PbGe3Se3Te (P4/mmm)

This crystal was modelled from SnGe3Se3Te (P4/mmm; itself made from GeSe by substitution) by replacing Sn by Pb.

The geometry is from PBEsol (GPAW, 550 eV cutoff) under symmetry constraints. Values from the machine-learned potential MACE-MPA-0 follow a separate relaxation.

Computing times, on virtual CPUs of a shared server
Method | k-points | One run
PBEsol (GPAW) | 6×6×6 | 96 s on 2 CPUs
MACE-MPA-0 | n/a | under 1 s on 1 CPU
One run is the wall time to compute the 8-atom cell from scratch, at fixed geometry with those k-points, plus any analysis of its bands, orbitals and charges, which differs between methods.

A machine-learned potential finds that this structure, once disturbed, distorts and gains at least 74 meV per atom.

Method | Formation energy (eV/atom) | Volume per atom (Å³) | Bulk modulus (GPa)
PBEsol | −0.181 | 24.65 | n/a
MACE-MPA-0 | −0.175 | 26.02 | 51

It has no band gap in PBEsol.

At 0 K, MACE-MPA-0 finds it unstable, with imaginary vibration at the zone centre (down to 120i cm⁻¹).

data_PbGe3Se3Te
_symmetry_space_group_name_H-M 'P4/mmm'
_symmetry_Int_Tables_number 123
_cell_length_a 5.798
_cell_length_b 5.798
_cell_length_c 5.867
_cell_angle_alpha 90
_cell_angle_beta 90
_cell_angle_gamma 90
loop_
_atom_site_label
_atom_site_fract_x
_atom_site_fract_y
_atom_site_fract_z
Ge1 0 0 0
Ge2 0 0.5 0.5
Se1 0 0 0.5
Se2 0 0.5 0
Pb1 0.5 0.5 0
Te1 0.5 0.5 0.5